Relaxed structures: Li4PH

One point defect at a time was put into Li4PH: H vacancy; Li vacancy; P vacancy. The perfect cell has 24 atoms. Its lattice was held, and the atoms relaxed.

Li4PH (C2/c), relaxed in PBEsol (GPAW):
{"group": "C2/c", "cell": {"a": 7.511, "b": 12.136, "c": 5.31, "beta": 134.98}, "sites": [["H", "4e", 0, 0.3754, 0.75], ["Li", "8f", 0.1359, 0.297, 0.6085], ["Li", "8f", 0.2223, 0.0468, 0.8359], ["P", "4e", 0, 0.1254, 0.25]]}

A neutral H vacancy in Li4PH (C2/c), 24-atom cell, spin-polarized, relaxed in PBEsol (GPAW):
23
Lattice="2.6567 -2.6555 6.068 -2.6567 2.6555 6.068 -5.312 -5.3097 0" pbc="T T T"
Li -3.849 -3.377 2.094
Li -1.463 -1.933 2.094
P -2.695 -5.329 3.033
P -2.617 0.02 3.033
Li -6.011 -4.108 3.984
Li -0.758 -4.128 3.984
Li -4.554 -1.182 3.984
Li 0.699 -1.201 3.984
Li -3.403 -4.186 5.086
Li -1.909 -1.124 5.086
P 0 0 6.075
Li -6.514 -3.391 7.013
Li 1.202 -1.919 7.013
Li -1.125 -3.399 7.07
Li -4.187 -1.911 7.07
Li -4.118 -4.575 8.146
Li -1.194 -0.735 8.146
H -2.65 -5.29 9.104
H -2.662 -0.019 9.104
Li -4.577 -3.855 11.169
Li -0.735 -1.455 11.169
P -2.656 -2.655 12.132
H 0 0 12.123

A neutral Li vacancy in Li4PH (C2/c), 24-atom cell, spin-polarized, relaxed in PBEsol (GPAW):
23
Lattice="2.6567 -2.6555 6.068 -2.6567 2.6555 6.068 -5.312 -5.3097 0" pbc="T T T"
P -3.04 -3.057 0.202
H -0.434 -0.641 0.709
Li -1.412 -1.758 1.996
Li -3.803 -3.033 2.638
H 0.095 -2.292 3.082
Li -4.241 -6.19 3.83
Li -6.372 -4.022 4.044
Li -1.59 -1.349 4.795
Li -2.7 -4.633 5.3
Li -3.481 0.661 5.5
P -5.214 -5.101 5.938
H -2.328 -2.743 5.852
Li -4.064 -2.355 6.432
Li -6.54 -2.932 6.892
Li -1.167 -3.466 7.066
Li 1.211 -1.748 7.155
Li -1.321 -0.689 7.874
Li -4.288 -4.495 8.088
P -4.885 -2.29 8.892
H -2.966 -5.374 9.033
P -0.371 -2.656 9.202
Li -2.923 -1.27 9.93
Li -2.626 -3.755 9.989

A neutral P vacancy in Li4PH (C2/c), 24-atom cell, relaxed in PBEsol (GPAW):
23
Lattice="2.6567 -2.6555 6.068 -2.6567 2.6555 6.068 -5.312 -5.3097 0" pbc="T T T"
H 0 0 0.047
Li -3.856 -3.391 2.185
Li -1.456 -1.919 2.185
H -5.397 -2.782 2.994
H 0.085 -2.528 2.994
Li -6.181 -4.136 4.008
Li 0.869 -1.174 4.008
Li -3.428 -4.031 5.055
Li -1.884 -1.278 5.055
Li -1.973 -6.401 5.254
Li -3.339 1.091 5.254
P 0 0 6.034
H -2.656 -2.655 6.061
Li -1.207 -3.399 6.956
Li -4.105 -1.91 6.956
Li -6.498 -3.405 7.077
Li 1.186 -1.904 7.077
Li -4.087 -4.564 8.07
Li -1.225 -0.746 8.07
P -0.185 -2.736 9.118
P -5.127 -2.574 9.118
Li -2.116 -3.93 9.96
Li -3.196 -1.38 9.96
